Relaxed structures: Sr2HfTiO6

In Sr2HfTiO6, every Ti atom was replaced by Zr, Nb or Sn. Each began in the structure of Sr2HfTiO6, and the atoms and the lattice relaxed within its symmetry.

Sr2HfZrO6 (Pmm2), held on the lattice of Sr2HfTiO6, relaxed in PBEsol (VASP):
{"group": "Pmm2", "cell": {"a": 4.011, "b": 7.932, "c": 4.058}, "sites": [["Hf", "1a", 0, 0, 0.9122], ["O", "1a", 0, 0, 0.4244], ["O", "1b", 0, 0.5, 0.4289], ["O", "1c", 0.5, 0, 0.9317], ["O", "1d", 0.5, 0.5, 0.9565], ["O", "2g", 0, 0.2486, 0.9645], ["Sr", "2h", 0.5, 0.2486, 0.3916], ["Zr", "1b", 0, 0.5, 0.9143]]}
